Relaxed structures: UWN4

Biaxial strain was applied to UWN4 in the (001) plane. Positive strain is tensile. The atoms and the rest of the lattice relaxed, so that the only stress is the imposed one.

UWN4 (P4/mmm), relaxed in SG4 (VASP):
{"group": "P4/mmm", "cell": {"a": 3.577, "c": 5.01}, "sites": [["N", "4i", 0, 0.5, 0.2378], ["U", "1d", 0.5, 0.5, 0.5], ["W", "1a", 0, 0, 0]]}

UWN4 (P4/mmm), relaxed in HSE06 (our DFT code):
{"group": "P4/mmm", "cell": {"a": 3.571, "c": 5.028}, "sites": [["N", "4i", 0, 0.5, 0.238], ["U", "1d", 0.5, 0.5, 0.5], ["W", "1a", 0, 0, 0]]}

UWN4 (P4/mmm), relaxed in HSE12 (our DFT code):
{"group": "P4/mmm", "cell": {"a": 3.565, "c": 5.019}, "sites": [["N", "4i", 0, 0.5, 0.2381], ["U", "1d", 0.5, 0.5, 0.5], ["W", "1a", 0, 0, 0]]}

UWN4 (P4/mmm), +0.5% biaxial strain in the (001) plane, relaxed in r2SCAN (our DFT code):
{"group": "P4/mmm", "cell": {"a": 3.614, "c": 5.052}, "sites": [["N", "4i", 0, 0.5, 0.2372], ["U", "1d", 0.5, 0.5, 0.5], ["W", "1a", 0, 0, 0]]}

UWN4 (P4/mmm), +0.5% biaxial strain in the (001) plane, relaxed in PBEsol (our DFT code):
{"group": "P4/mmm", "cell": {"a": 3.599, "c": 5.004}, "sites": [["N", "4i", 0, 0.5, 0.2374], ["U", "1d", 0.5, 0.5, 0.5], ["W", "1a", 0, 0, 0]]}

UWN4 (P4/mmm), +0.5% biaxial strain in the (001) plane, relaxed in SG4 (VASP):
{"group": "P4/mmm", "cell": {"a": 3.595, "c": 4.996}, "sites": [["N", "4i", 0, 0.5, 0.2378], ["U", "1d", 0.5, 0.5, 0.5], ["W", "1a", 0, 0, 0]]}

UWN4 (P4/mmm), +0.5% biaxial strain in the (001) plane, relaxed in HSE06 (our DFT code):
{"group": "P4/mmm", "cell": {"a": 3.589, "c": 5.017}, "sites": [["N", "4i", 0, 0.5, 0.2382], ["U", "1d", 0.5, 0.5, 0.5], ["W", "1a", 0, 0, 0]]}

UWN4 (P4/mmm), +0.5% biaxial strain in the (001) plane, relaxed in HSE12 (our DFT code):
{"group": "P4/mmm", "cell": {"a": 3.582, "c": 5.009}, "sites": [["N", "4i", 0, 0.5, 0.2383], ["U", "1d", 0.5, 0.5, 0.5], ["W", "1a", 0, 0, 0]]}

UWN4 (P4/mmm), +1% biaxial strain in the (001) plane, relaxed in r2SCAN (our DFT code):
{"group": "P4/mmm", "cell": {"a": 3.632, "c": 5.041}, "sites": [["N", "4i", 0, 0.5, 0.2373], ["U", "1d", 0.5, 0.5, 0.5], ["W", "1a", 0, 0, 0]]}

UWN4 (P4/mmm), +1% biaxial strain in the (001) plane, relaxed in PBEsol (our DFT code):
{"group": "P4/mmm", "cell": {"a": 3.617, "c": 4.989}, "sites": [["N", "4i", 0, 0.5, 0.2375], ["U", "1d", 0.5, 0.5, 0.5], ["W", "1a", 0, 0, 0]]}

UWN4 (P4/mmm), +1% biaxial strain in the (001) plane, relaxed in SG4 (VASP):
{"group": "P4/mmm", "cell": {"a": 3.613, "c": 4.981}, "sites": [["N", "4i", 0, 0.5, 0.2379], ["U", "1d", 0.5, 0.5, 0.5], ["W", "1a", 0, 0, 0]]}

UWN4 (P4/mmm), +1% biaxial strain in the (001) plane, relaxed in HSE06 (our DFT code):
{"group": "P4/mmm", "cell": {"a": 3.607, "c": 5.007}, "sites": [["N", "4i", 0, 0.5, 0.2384], ["U", "1d", 0.5, 0.5, 0.5], ["W", "1a", 0, 0, 0]]}

UWN4 (P4/mmm), +1% biaxial strain in the (001) plane, relaxed in HSE12 (our DFT code):
{"group": "P4/mmm", "cell": {"a": 3.6, "c": 4.999}, "sites": [["N", "4i", 0, 0.5, 0.2385], ["U", "1d", 0.5, 0.5, 0.5], ["W", "1a", 0, 0, 0]]}

UWN4 (P4/mmm), +1.5% biaxial strain in the (001) plane, relaxed in r2SCAN (our DFT code):
{"group": "P4/mmm", "cell": {"a": 3.65, "c": 5.029}, "sites": [["N", "4i", 0, 0.5, 0.2375], ["U", "1d", 0.5, 0.5, 0.5], ["W", "1a", 0, 0, 0]]}

UWN4 (P4/mmm), +1.5% biaxial strain in the (001) plane, relaxed in PBEsol (our DFT code):
{"group": "P4/mmm", "cell": {"a": 3.635, "c": 4.972}, "sites": [["N", "4i", 0, 0.5, 0.2375], ["U", "1d", 0.5, 0.5, 0.5], ["W", "1a", 0, 0, 0]]}

UWN4 (P4/mmm), +1.5% biaxial strain in the (001) plane, relaxed in SG4 (VASP):
{"group": "P4/mmm", "cell": {"a": 3.631, "c": 4.964}, "sites": [["N", "4i", 0, 0.5, 0.2379], ["U", "1d", 0.5, 0.5, 0.5], ["W", "1a", 0, 0, 0]]}

UWN4 (P4/mmm), +1.5% biaxial strain in the (001) plane, relaxed in HSE06 (our DFT code):
{"group": "P4/mmm", "cell": {"a": 3.624, "c": 4.997}, "sites": [["N", "4i", 0, 0.5, 0.2386], ["U", "1d", 0.5, 0.5, 0.5], ["W", "1a", 0, 0, 0]]}

UWN4 (P4/mmm), +1.5% biaxial strain in the (001) plane, relaxed in HSE12 (our DFT code):
{"group": "P4/mmm", "cell": {"a": 3.618, "c": 4.988}, "sites": [["N", "4i", 0, 0.5, 0.2387], ["U", "1d", 0.5, 0.5, 0.5], ["W", "1a", 0, 0, 0]]}

UWN4 (P4/mmm), +1.5% biaxial strain in the (001) plane, other dimensions held, relaxed in r2SCAN (our DFT code):
{"group": "P4/mmm", "cell": {"a": 3.65, "c": 5.065}, "sites": [["N", "4i", 0, 0.5, 0.2373], ["U", "1d", 0.5, 0.5, 0.5], ["W", "1a", 0, 0, 0]]}

UWN4 (P4/mmm), +1.5% biaxial strain in the (001) plane, other dimensions held, relaxed in PBEsol (our DFT code):
{"group": "P4/mmm", "cell": {"a": 3.635, "c": 5.019}, "sites": [["N", "4i", 0, 0.5, 0.2374], ["U", "1d", 0.5, 0.5, 0.5], ["W", "1a", 0, 0, 0]]}

UWN4 (P4/mmm), +1.5% biaxial strain in the (001) plane, other dimensions held, relaxed in SG4 (VASP):
{"group": "P4/mmm", "cell": {"a": 3.631, "c": 5.01}, "sites": [["N", "4i", 0, 0.5, 0.2378], ["U", "1d", 0.5, 0.5, 0.5], ["W", "1a", 0, 0, 0]]}

UWN4 (P4/mmm), +1.5% biaxial strain in the (001) plane, other dimensions held, relaxed in HSE06 (our DFT code):
{"group": "P4/mmm", "cell": {"a": 3.624, "c": 5.029}, "sites": [["N", "4i", 0, 0.5, 0.2384], ["U", "1d", 0.5, 0.5, 0.5], ["W", "1a", 0, 0, 0]]}

UWN4 (P4/mmm), +1.5% biaxial strain in the (001) plane, other dimensions held, relaxed in HSE12 (our DFT code):
{"group": "P4/mmm", "cell": {"a": 3.618, "c": 5.019}, "sites": [["N", "4i", 0, 0.5, 0.2385], ["U", "1d", 0.5, 0.5, 0.5], ["W", "1a", 0, 0, 0]]}
